Relaxed structures: Hf2ZrTi3N6

The amount of S in Hf2ZrTi3N6 was varied, by putting it in place of one N atom (next to 1 Hf, 4 Ti and 1 Zr) in cells of 24 and 12 atoms. In each cell the atoms and the lattice relaxed.

S substituting for N (next to 1 Hf, 4 Ti and 1 Zr) in Hf2ZrTi3N6 (P2/m), 8.33% S, relaxed in PBE (VASP):
24
Lattice="-5.5144 -3.162 -0.024 5.5144 -3.162 0.024 0.0254 -3.162 7.788" pbc="T T T"
Zr -0.02 -3.162 0.002
N -0.934 -4.742 1.329
S -3.665 -3.162 1.292
N 1.869 -3.162 1.315
N -0.934 -1.582 1.329
Hf -1.802 -6.324 2.595
Ti 0.859 -4.542 2.674
Hf -1.667 -3.162 2.709
Ti 0.859 -1.783 2.674
N -0.005 -6.324 3.906
N -2.74 -4.752 3.887
N 2.774 -4.734 3.911
N 0.034 -3.162 4.027
Hf -3.635 -6.324 5.205
Hf 1.815 -6.324 5.157
Ti 4.614 -4.797 5.226
Ti -0.9 -4.689 5.202
N 3.645 -6.324 6.358
N 0.959 -7.894 6.46
N -1.822 -6.324 6.46
N 0.959 -4.754 6.46
Ti 2.858 -7.716 7.71
Zr 5.378 -6.324 7.697
Ti 2.858 -4.932 7.71

S substituting for N (next to 1 Hf, 4 Ti and 1 Zr) in Hf2ZrTi3N6 (P2/m), 16.7% S, relaxed in PBE (VASP):
12
Lattice="0 -3.1777 0 -5.6441 0 -0.0591 -0.0745 0 -7.8783" pbc="T T T"
S -3.814 0 -6.599
N -1.024 -1.589 -6.533
Hf -1.775 0 -5.159
Ti -4.979 -1.589 -5.082
N -2.876 -1.589 -3.954
N -5.666 0 -3.892
Hf -3.796 0 -2.669
Ti -0.955 -1.589 -2.635
N -1.937 0 -1.46
N -4.672 -1.589 -1.405
Ti -2.584 -1.589 -0.256
Zr -0.159 0 -0.102
